Computed properties of LiMg2P2 (I4/mmm)

LiMg2P2 was derived from LiCu2P2 (I4/mmm) by replacing Cu by Mg.

r2SCAN: meta-GGA DFT, gave the structure
PBEsol: plane-wave DFT, relaxed for itself

Computing times, on virtual CPUs of a shared Intel Xeon (Granite Rapids) server
Method | k-points | One run
r2SCAN | 10×10×10 | 46 s on 1 CPU
PBEsol | 10×10×10 | 31 s on 1 CPU
r2SCAN+rVV10 | 10×10×10 | 21 s on 1 CPU
One run is the wall time to compute the 5-atom cell from scratch, at fixed geometry with those k-points, plus any analysis of its bands, orbitals and charges, which differs between methods.

A machine-learned potential finds that this structure, once disturbed, distorts and gains at least 160 meV per atom. The formation energy's elemental references include orthorhombic P. The plasma energy is the unscreened one, from the bands' slopes on the Fermi surface, which was sampled on a fine grid of its own, and not on the k-mesh. It is not the plasmon's energy, which is shifted by transitions between bands. Among metals that have been measured, Drude fits to optical data mostly come within 10% of such values for simple and noble metals. They are up to about 40% lower for transition metals and their compounds, and lower still for strongly correlated ones. The mean over directions is a root mean square. The product ρλ of resistivity and mean free path follows from the Fermi surface alone, which was sampled on a fine grid of its own, and not on the k-mesh. It assumes one mean free path λ for all electrons, and gives neither ρ nor λ by itself. The smaller it is, the less resistivity a thin film's or wire's surfaces add. As a guide to real films it is rough: among metals that have been measured, fits to resistivity against thickness match it for some, and are larger for most, at times tenfold. The mean over directions is a harmonic one, and can be far from the value in any one direction: here the values in the basal plane and along c differ by a factor of up to 1.5.

data_LiMg2P2
_symmetry_space_group_name_H-M 'I4/mmm'
_symmetry_Int_Tables_number 139
_cell_length_a 4.283
_cell_length_b 4.283
_cell_length_c 10.818
_cell_angle_alpha 90
_cell_angle_beta 90
_cell_angle_gamma 90
loop_
_atom_site_label
_atom_site_fract_x
_atom_site_fract_y
_atom_site_fract_z
Li1 0 0 0
P1 0 0 0.3815
Mg1 0 0.5 0.25

At 0 K, PBEsol finds it unstable against strain.

Property | r2SCAN | PBEsol
Formation energy (eV/atom) | −0.455 | −0.380
Volume per atom (Å³) | 19.85 | 19.31
Drude plasma energy (mean over directions), in eV | 3.15 | 3.80
Resistivity times mean free path, ρλ (mean over directions), in 10⁻¹⁶ Ω m² | 22.8 | 18.9

It has no band gap in r2SCAN, and the states at the Fermi level are mainly P p.